Relaxed structures: ScZnGaO4

One point defect at a time was put into ScZnGaO4: Sc vacancy; Zn vacancy. The perfect cell has 28 atoms. Its lattice was held, and the atoms relaxed.

A neutral Zn vacancy in ScZnGaO4 (R3m), 28-atom cell, spin-polarized, relaxed in r2SCAN (VASP):
{"group": "R3m", "cell": {"a": 6.563, "c": 25.564}, "sites": [["Ga", "3a", 0, 0, 0.2169], ["Ga", "9b", 0.1668, 0.3335, 0.5481], ["O", "3a", 0, 0, 0.1374], ["O", "3a", 0, 0, 0.2919], ["O", "3a", 0, 0, 0.6976], ["O", "3a", 0, 0, 0.8729], ["O", "9b", 0.0014, 0.5007, 0.703], ["O", "9b", 0.0018, 0.5009, 0.8819], ["O", "9b", 0.0344, 0.5172, 0.1372], ["O", "9b", 0.1718, 0.3436, 0.623], ["Sc", "3a", 0, 0, 0.9977], ["Sc", "9b", 0.1689, 0.3377, 0.3307], ["Zn", "9b", 0.0076, 0.5038, 0.7785]]}
